Relaxed structures from a DFT study of Sn on Se's site in GeSe2 (I-42d)

They can include metastable forms and reference structures, such as a clean host or a free molecule. Learned potentials proposed many of the starting structures, and made any amorphous part.

A periodic cell (Ge16Se31Sn, charge +1, atomic moments summing to 0.7 μB), relaxed in r2SCAN+rVV10:
48
Lattice="-11.5864 0 0 0 -11.5864 0 -5.7932 -5.7932 9.6418" pbc="T T T"
Ge -5.791 -11.579 0.006
Ge -0.048 -11.462 0.024
Se -1.113 -7.746 0.791
Sn -10.172 -8.989 1.038
Se -10.249 -4.388 1.138
Se -4.296 -10.156 1.18
Se -7.131 -7.234 1.232
Se -4.298 -4.378 1.236
Se -7.213 -1.488 1.175
Se -1.507 -1.381 1.177
Ge -11.652 -2.864 2.321
Ge -5.752 -8.77 2.414
Ge -5.789 -2.938 2.398
Ge -12.524 -7.362 3.339
Se -9.922 -7.306 3.273
Se -10.163 -13.051 3.506
Se -7.332 -10.215 3.452
Se -4.393 -13.047 3.616
Se -12.945 -9.829 3.634
Se -7.275 -4.37 3.561
Se -13.071 -4.301 3.563
Se -4.408 -7.351 3.766
Ge -8.685 -8.746 4.737
Ge -8.756 -2.939 4.732
Ge -2.94 -14.472 4.807
Ge -3.014 -8.857 4.971
Se -7.329 -13.053 5.929
Se -10.209 -10.139 5.901
Se -10.2 -4.474 5.856
Se -12.98 -13.098 5.959
Se -7.262 -7.336 5.991
Se -4.347 -4.376 6.007
Se -4.396 -10.323 6.152
Se -13.149 -7.436 6.282
Ge -8.763 -11.59 7.118
Ge -8.756 -5.882 7.123
Ge -14.34 -11.659 7.224
Ge -14.542 -5.797 7.299
Se -7.367 -15.976 8.3
Se -15.975 -13.041 8.332
Se -10.133 -13.054 8.367
Se -7.333 -10.149 8.355
Se -10.249 -7.257 8.362
Se -13.138 -15.92 8.542
Se -13.01 -10.184 8.49
Se -16.019 -7.198 8.485
Ge -5.895 -11.58 9.532
Ge -11.497 -11.6 9.63

A periodic cell (Ge16Se31Sn, charge +2), relaxed in HSE06:
48
Lattice="-11.5864 0 0 0 -11.5864 0 -5.7932 -5.7932 9.6418" pbc="T T T"
Ge -5.726 -5.813 0.04
Ge -0.299 -11.114 0.238
Se -7.013 -1.558 0.962
Se -1.583 -1.332 1.133
Se -1.492 -7.318 1.151
Se -10.264 -4.302 1.176
Se -4.307 -4.332 1.234
Se -4.248 -10.151 1.278
Se -7.137 -7.252 1.292
Sn -8.806 -11.137 1.646
Ge -11.787 -9.094 2.071
Ge -11.716 -2.807 2.277
Ge -5.658 -8.661 2.463
Ge -5.708 -2.935 2.5
Se -10.062 -7.764 3.067
Se -10.219 -12.981 3.539
Se -7.332 -4.29 3.508
Se -13.042 -4.241 3.594
Se -4.387 -13.01 3.705
Se -13.132 -10.19 3.693
Se -4.273 -7.222 3.699
Se -6.979 -10.203 3.777
Ge -8.724 -14.439 4.75
Ge -8.73 -8.815 4.727
Ge -14.485 -14.443 4.858
Ge -14.424 -8.631 4.931
Se -7.326 -7.234 5.798
Se -10.193 -4.365 5.817
Se -7.333 -12.975 5.952
Se -10.177 -10.163 5.99
Se -13.072 -13.035 6.099
Se -4.343 -4.293 6.071
Se -4.266 -10.009 6.21
Se -13.056 -7.174 6.22
Ge -8.696 -5.746 7.033
Ge -8.746 -11.58 7.241
Ge -14.476 -11.581 7.326
Ge -14.511 -5.672 7.335
Se -7.386 -15.787 8.248
Se -10.099 -7.159 8.292
Se -10.142 -13.051 8.431
Se -7.264 -10.166 8.407
Se -15.951 -13.024 8.479
Se -12.998 -10.19 8.529
Se -13.067 -15.844 8.641
Se -15.996 -6.772 8.871
Ge -11.404 -17.277 9.562
Ge -5.856 -11.613 9.637

A periodic cell (Ge16Se31Sn, charge +1, net moment 1 μB), relaxed in HSE06:
48
Lattice="-11.5864 0 0 0 -11.5864 0 -5.7932 -5.7932 9.6418" pbc="T T T"
Ge -5.753 -5.809 0.009
Ge -0.073 -5.822 0.001
Ge -0.202 -11.31 0.23
Se -7.039 -1.575 0.998
Se -1.638 -1.508 0.992
Se -1.429 -7.279 1.249
Se -4.3 -4.373 1.218
Se -10.261 -4.309 1.171
Se -4.266 -10.153 1.29
Se -7.156 -7.257 1.256
Sn -9.035 -11.158 1.528
Ge -11.482 -8.858 2.231
Ge -11.775 -2.86 2.251
Ge -5.684 -8.653 2.448
Ge -5.709 -2.955 2.465
Se -10.29 -12.995 3.505
Se -10.122 -7.298 3.525
Se -7.345 -4.297 3.49
Se -13.015 -10.098 3.632
Se -13.052 -4.289 3.627
Se -4.376 -13.054 3.693
Se -7.145 -10.09 3.695
Se -4.288 -7.242 3.701
Ge -8.739 -2.837 4.708
Ge -8.712 -8.636 4.821
Ge -14.494 -14.485 4.876
Ge -14.398 -8.672 4.884
Se -10.16 -4.359 5.829
Se -7.322 -12.975 5.895
Se -10.148 -10.119 5.974
Se -7.235 -7.229 6.007
Se -13.069 -13.05 6.082
Se -4.279 -10.042 6.146
Se -13.015 -7.18 6.108
Se -4.337 -4.328 6.105
Ge -8.66 -5.69 7.104
Ge -8.736 -11.577 7.187
Ge -14.493 -11.598 7.288
Ge -14.506 -5.785 7.3
Se -7.319 -15.817 8.342
Se -10.127 -7.107 8.302
Se -10.133 -13.029 8.413
Se -7.245 -10.186 8.362
Se -15.968 -13.025 8.461
Se -13.031 -10.189 8.497
Se -13.14 -15.898 8.642
Se -15.934 -7.029 8.705
Ge -11.46 -17.283 9.611

A periodic cell (Ge16Se31Sn), relaxed in HSE06:
48
Lattice="-11.5864 0 0 0 -11.5864 0 -5.7932 -5.7932 9.6418" pbc="T T T"
Ge -5.892 -11.519 0.068
Se -1.5 -1.492 1.057
Se -1.329 -7.253 1.224
Se -4.343 -4.377 1.219
Se -10.181 -4.308 1.162
Se -7.222 -1.551 1.177
Se -4.419 -10.124 1.254
Se -7.213 -7.212 1.256
Sn -9.454 -10.801 1.574
Ge -11.319 -8.743 2.259
Ge -11.71 -2.917 2.298
Ge -5.766 -2.942 2.436
Ge -5.752 -8.598 2.48
Se -12.942 -10.055 3.507
Se -4.343 -13.07 3.62
Se -10.309 -13.029 3.585
Se -4.247 -7.214 3.634
Se -13.062 -4.346 3.599
Se -7.321 -4.294 3.593
Se -10.192 -7.157 3.687
Se -7.162 -9.962 3.801
Ge -8.728 -14.398 4.777
Ge -14.361 -8.693 4.772
Ge -14.48 -2.916 4.831
Ge -8.759 -8.542 4.888
Se -4.223 -10.172 5.942
Se -13.015 -13.107 6.048
Se -7.288 -12.961 5.953
Se -10.158 -10.121 5.98
Se -12.999 -7.182 6.004
Se -4.352 -4.339 6.024
Se -10.148 -4.249 6.005
Se -7.32 -7.2 6.158
Ge -14.44 -11.62 7.201
Ge -8.718 -11.544 7.199
Ge -14.606 -5.922 7.179
Ge -8.709 -5.647 7.268
Se -16.139 -7.396 8.115
Se -15.957 -12.996 8.385
Se -10.132 -12.996 8.422
Se -13.043 -10.176 8.444
Se -7.242 -10.144 8.386
Se -10.262 -7.054 8.394
Se -7.21 -15.938 8.516
Se -13.441 -16.019 8.702
Ge -11.581 -11.586 9.639
Ge -5.812 -11.574 9.613
Ge -17.282 -5.876 9.594

A periodic cell (Ge16Se31Sn, charge -1, net moment 1 μB), relaxed in HSE06:
48
Lattice="-11.5864 0 0 0 -11.5864 0 -5.7932 -5.7932 9.6418" pbc="T T T"
Ge -5.708 -5.688 0.03
Ge -0.197 -5.953 0.169
Sn -9.608 -9.464 0.824
Se -4.406 -10.116 1.139
Se -10.205 -4.455 1.142
Se -1.269 -1.347 1.083
Se -7.197 -7.147 1.197
Se -7.193 -1.453 1.242
Se -4.276 -4.347 1.351
Se -1.679 -7.047 1.597
Ge -11.561 -2.88 2.3
Ge -11.691 -8.658 2.387
Ge -5.857 -8.718 2.379
Ge -5.739 -2.871 2.47
Se -7.382 -10.105 3.541
Se -10.122 -13.07 3.551
Se -13.075 -10.211 3.573
Se -7.228 -4.304 3.618
Se -13.027 -4.225 3.573
Se -4.337 -12.998 3.685
Se -4.413 -7.398 3.69
Se -10.303 -7.218 3.796
Ge -2.934 -8.872 4.838
Ge -8.769 -8.643 4.819
Ge -8.701 -2.894 4.81
Ge -14.411 -14.396 4.864
Se -13.057 -7.312 5.859
Se -7.282 -13.02 5.991
Se -10.137 -10.172 6
Se -7.279 -7.297 6.048
Se -10.137 -4.341 6.008
Se -4.258 -4.346 5.967
Se -13.015 -13.034 6.145
Se -4.313 -10.239 6.154
Ge -14.482 -5.925 7.097
Ge -8.701 -11.587 7.223
Ge -8.694 -5.796 7.215
Ge -14.468 -11.655 7.518
Se -15.997 -7.291 8.225
Se -13.005 -16.069 8.288
Se -7.243 -15.965 8.376
Se -7.184 -10.241 8.424
Se -12.837 -10.053 8.405
Se -10.158 -7.254 8.393
Se -10.101 -12.986 8.5
Se -16.342 -13.401 8.621
Ge -17.143 -17.237 9.548
Ge -11.582 -5.841 9.612

A periodic cell (Ge16Se31Sn, charge -2), relaxed in HSE06:
48
Lattice="-11.5864 0 0 0 -11.5864 0 -5.7932 -5.7932 9.6418" pbc="T T T"
Ge -0.212 -6.083 0.137
Sn -9.656 -9.459 0.814
Se -10.216 -4.508 1.034
Se -1.291 -1.416 1.041
Se -4.396 -10.113 1.093
Se -7.176 -7.115 1.121
Se -7.162 -1.437 1.295
Se -4.244 -4.372 1.43
Se -1.688 -7.022 1.682
Ge -5.832 -8.672 2.322
Ge -11.569 -2.95 2.253
Ge -11.708 -8.668 2.406
Ge -5.699 -2.865 2.509
Se -10.131 -13.115 3.484
Se -7.342 -10.076 3.482
Se -13.075 -10.208 3.611
Se -7.222 -4.322 3.598
Se -13.03 -4.193 3.617
Se -4.387 -7.374 3.655
Se -4.353 -12.968 3.753
Se -10.301 -7.225 3.801
Ge -8.731 -8.642 4.779
Ge -8.719 -2.925 4.773
Ge -14.374 -14.313 4.949
Ge -2.967 -8.876 4.855
Se -7.306 -13.036 5.938
Se -10.097 -10.19 5.925
Se -13.077 -7.307 5.859
Se -4.23 -4.347 5.942
Se -10.132 -4.359 6.007
Se -7.281 -7.314 6.064
Se -4.3 -10.208 6.186
Se -13.09 -12.956 6.295
Ge -14.491 -5.92 7.111
Ge -8.7 -11.602 7.197
Ge -8.705 -5.821 7.241
Ge -14.512 -11.511 7.835
Se -16.008 -7.282 8.243
Se -13.007 -16.06 8.293
Se -7.253 -15.952 8.343
Se -12.606 -9.884 8.293
Se -7.146 -10.31 8.401
Se -10.21 -7.296 8.353
Se -10.087 -12.965 8.513
Se -16.534 -13.62 8.593
Ge -17.18 -17.238 9.572
Ge -11.474 -11.385 9.629
Ge -11.588 -5.854 9.599

A periodic cell (Ge16Se31Sn, charge +2), relaxed in DD-RSH-CAM:
48
Lattice="-11.5864 0 0 0 -11.5864 0 -5.7932 -5.7932 9.6418" pbc="T T T"
Ge -0.061 -5.826 0
Ge -5.735 -5.811 0.056
Ge -0.298 -11.115 0.236
Se -7.017 -1.556 0.962
Se -1.584 -1.329 1.131
Se -1.494 -7.321 1.153
Se -10.264 -4.303 1.171
Se -4.3 -4.336 1.238
Se -4.239 -10.153 1.274
Se -7.14 -7.258 1.3
Sn -8.792 -11.151 1.651
Ge -11.787 -9.091 2.076
Ge -11.71 -2.802 2.268
Ge -5.658 -8.67 2.458
Ge -5.713 -2.937 2.49
Se -10.057 -7.761 3.061
Se -10.219 -12.978 3.536
Se -7.337 -4.282 3.511
Se -13.045 -4.218 3.592
Se -4.39 -13.013 3.691
Se -13.131 -10.195 3.69
Se -4.276 -7.24 3.702
Se -6.991 -10.192 3.775
Ge -8.739 -8.817 4.73
Ge -8.727 -14.433 4.752
Ge -14.491 -14.434 4.861
Ge -14.419 -8.639 4.935
Se -7.331 -7.235 5.79
Se -10.186 -4.367 5.814
Se -7.322 -12.974 5.942
Se -10.184 -10.168 5.993
Se -13.064 -13.035 6.095
Se -4.338 -4.292 6.074
Se -4.272 -10.01 6.211
Se -13.057 -7.173 6.217
Ge -8.694 -5.747 7.032
Ge -8.744 -11.586 7.229
Ge -14.471 -11.579 7.315
Ge -14.511 -5.676 7.336
Se -7.389 -15.785 8.251
Se -10.1 -7.147 8.3
Se -10.14 -13.032 8.444
Se -7.264 -10.182 8.407
Se -15.949 -13.014 8.471
Se -12.999 -10.193 8.53
Se -13.074 -15.851 8.646
Se -15.981 -6.77 8.89
Ge -11.41 -17.274 9.57

A periodic cell (Ge16Se31Sn, charge +1, net moment 1 μB), relaxed in DD-RSH-CAM:
48
Lattice="-11.5864 0 0 0 -11.5864 0 -5.7932 -5.7932 9.6418" pbc="T T T"
Ge -5.754 -5.808 0.004
Ge -0.203 -11.315 0.225
Se -7.037 -1.569 1.003
Se -1.633 -1.511 0.995
Se -1.42 -7.277 1.247
Se -4.313 -4.374 1.222
Se -10.273 -4.31 1.17
Se -4.274 -10.153 1.287
Se -7.146 -7.256 1.259
Sn -9.039 -11.159 1.53
Ge -11.484 -8.855 2.24
Ge -11.776 -2.86 2.256
Ge -5.684 -8.655 2.452
Ge -5.715 -2.952 2.467
Se -10.289 -12.998 3.506
Se -10.121 -7.296 3.526
Se -7.345 -4.3 3.489
Se -13.012 -10.101 3.634
Se -13.052 -4.289 3.628
Se -4.378 -13.052 3.688
Se -7.144 -10.09 3.695
Se -4.287 -7.242 3.697
Ge -8.736 -2.837 4.702
Ge -8.711 -8.638 4.814
Ge -14.495 -14.481 4.868
Ge -14.4 -8.674 4.877
Se -10.15 -4.356 5.826
Se -7.33 -12.974 5.895
Se -10.136 -10.12 5.976
Se -7.248 -7.227 6.005
Se -13.078 -13.05 6.082
Se -4.269 -10.044 6.147
Se -13.027 -7.182 6.108
Se -4.324 -4.327 6.103
Ge -8.661 -5.689 7.108
Ge -8.733 -11.577 7.194
Ge -14.491 -11.597 7.294
Ge -14.506 -5.785 7.305
Se -7.32 -15.818 8.347
Se -10.125 -7.105 8.306
Se -10.134 -13.028 8.412
Se -7.245 -10.183 8.364
Se -15.965 -13.027 8.461
Se -13.03 -10.185 8.497
Se -13.139 -15.9 8.641
Se -15.933 -7.03 8.706
Ge -11.463 -17.285 9.607
Ge -5.866 -11.616 9.635

A periodic cell (Ge16Se31Sn), relaxed in DD-RSH-CAM:
48
Lattice="-11.5864 0 0 0 -11.5864 0 -5.7932 -5.7932 9.6418" pbc="T T T"
Ge -5.894 -11.524 0.06
Se -1.494 -1.5 1.059
Se -1.324 -7.246 1.22
Se -4.356 -4.38 1.222
Se -10.191 -4.31 1.162
Se -7.214 -1.543 1.186
Se -4.434 -10.124 1.252
Se -7.202 -7.212 1.256
Sn -9.467 -10.789 1.567
Ge -11.329 -8.734 2.273
Ge -11.708 -2.919 2.307
Ge -5.768 -2.939 2.439
Ge -5.752 -8.599 2.489
Se -12.942 -10.058 3.515
Se -4.342 -13.069 3.62
Se -10.306 -13.031 3.583
Se -4.243 -7.212 3.63
Se -13.061 -4.35 3.6
Se -7.319 -4.295 3.593
Se -10.186 -7.154 3.69
Se -7.158 -9.964 3.805
Ge -8.728 -14.4 4.77
Ge -14.365 -8.693 4.768
Ge -14.48 -2.917 4.823
Ge -8.751 -8.543 4.883
Se -4.215 -10.172 5.946
Se -13.029 -13.105 6.047
Se -7.3 -12.961 5.952
Se -10.143 -10.117 5.981
Se -13.01 -7.187 6.004
Se -4.34 -4.34 6.023
Se -10.142 -4.246 6.004
Se -7.33 -7.194 6.158
Ge -14.439 -11.617 7.208
Ge -8.716 -11.542 7.206
Ge -14.604 -5.922 7.183
Ge -8.715 -5.648 7.272
Se -16.137 -7.397 8.114
Se -15.951 -12.998 8.387
Se -10.13 -12.997 8.42
Se -13.04 -10.174 8.444
Se -7.239 -10.142 8.384
Se -10.26 -7.059 8.393
Se -7.213 -15.941 8.514
Se -13.436 -16.022 8.696
Ge -11.58 -11.588 9.633
Ge -5.809 -11.574 9.604
Ge -17.29 -5.883 9.584

A periodic cell (Ge16Se31Sn, charge -1, net moment 1 μB), relaxed in DD-RSH-CAM:
48
Lattice="-11.5864 0 0 0 -11.5864 0 -5.7932 -5.7932 9.6418" pbc="T T T"
Ge -5.706 -5.69 0.031
Ge -0.195 -5.955 0.169
Sn -9.61 -9.466 0.824
Se -4.41 -10.115 1.141
Se -10.21 -4.455 1.143
Se -1.268 -1.35 1.081
Se -7.193 -7.148 1.193
Se -7.19 -1.452 1.238
Se -4.281 -4.346 1.349
Se -1.679 -7.042 1.596
Ge -11.561 -2.88 2.3
Ge -5.858 -8.716 2.378
Ge -11.693 -8.649 2.39
Ge -5.739 -2.869 2.467
Se -7.376 -10.099 3.547
Se -10.12 -13.077 3.552
Se -13.075 -10.2 3.575
Se -7.226 -4.298 3.616
Se -13.026 -4.221 3.573
Se -4.337 -13.004 3.686
Se -4.411 -7.404 3.69
Se -10.305 -7.223 3.806
Ge -2.936 -8.871 4.843
Ge -8.767 -8.645 4.821
Ge -8.698 -2.895 4.81
Ge -14.411 -14.397 4.863
Se -13.062 -7.314 5.863
Se -7.287 -13.02 5.992
Se -10.132 -10.171 6.002
Se -7.285 -7.296 6.048
Se -10.134 -4.34 6.002
Se -4.254 -4.346 5.964
Se -13.023 -13.032 6.146
Se -4.312 -10.24 6.154
Ge -14.482 -5.923 7.096
Ge -8.701 -11.587 7.223
Ge -8.697 -5.794 7.212
Ge -14.468 -11.651 7.519
Se -15.995 -7.287 8.223
Se -13.001 -16.078 8.285
Se -7.246 -15.97 8.374
Se -7.183 -10.25 8.425
Se -12.833 -10.059 8.404
Se -10.155 -7.248 8.392
Se -10.099 -12.983 8.5
Se -16.342 -13.401 8.623
Ge -17.149 -17.239 9.544
Ge -11.58 -5.841 9.613

A periodic cell (Ge16Se31Sn, charge -2), relaxed in DD-RSH-CAM:
48
Lattice="-11.5864 0 0 0 -11.5864 0 -5.7932 -5.7932 9.6418" pbc="T T T"
Ge -0.206 -6.081 0.141
Sn -9.672 -9.47 0.807
Se -10.215 -4.505 1.037
Se -1.302 -1.425 1.042
Se -4.394 -10.111 1.099
Se -7.176 -7.117 1.117
Se -7.164 -1.442 1.287
Se -4.237 -4.367 1.419
Se -1.681 -7.019 1.68
Ge -5.833 -8.672 2.32
Ge -11.57 -2.948 2.252
Ge -11.703 -8.668 2.4
Ge -5.694 -2.863 2.493
Se -10.131 -13.121 3.483
Se -7.323 -10.075 3.499
Se -13.073 -10.182 3.623
Se -7.217 -4.304 3.596
Se -13.028 -4.185 3.621
Se -4.355 -12.974 3.746
Se -4.391 -7.381 3.657
Se -10.3 -7.242 3.813
Ge -8.724 -8.65 4.783
Ge -8.72 -2.924 4.773
Ge -14.374 -14.307 4.947
Ge -2.978 -8.876 4.869
Se -7.304 -13.038 5.929
Se -10.095 -10.192 5.922
Se -13.087 -7.302 5.861
Se -4.222 -4.348 5.934
Se -10.129 -4.357 6.005
Se -7.284 -7.311 6.061
Se -4.315 -10.209 6.189
Se -13.094 -12.955 6.293
Ge -14.495 -5.917 7.114
Ge -8.697 -11.606 7.184
Ge -8.707 -5.821 7.236
Ge -14.511 -11.501 7.827
Se -16.005 -7.277 8.249
Se -13.001 -16.074 8.296
Se -7.261 -15.956 8.343
Se -12.605 -9.897 8.299
Se -7.149 -10.326 8.401
Se -10.207 -7.286 8.357
Se -10.074 -12.953 8.517
Se -16.542 -13.612 8.59
Ge -17.195 -17.245 9.574
Ge -11.472 -11.389 9.636
Ge -11.583 -5.854 9.609
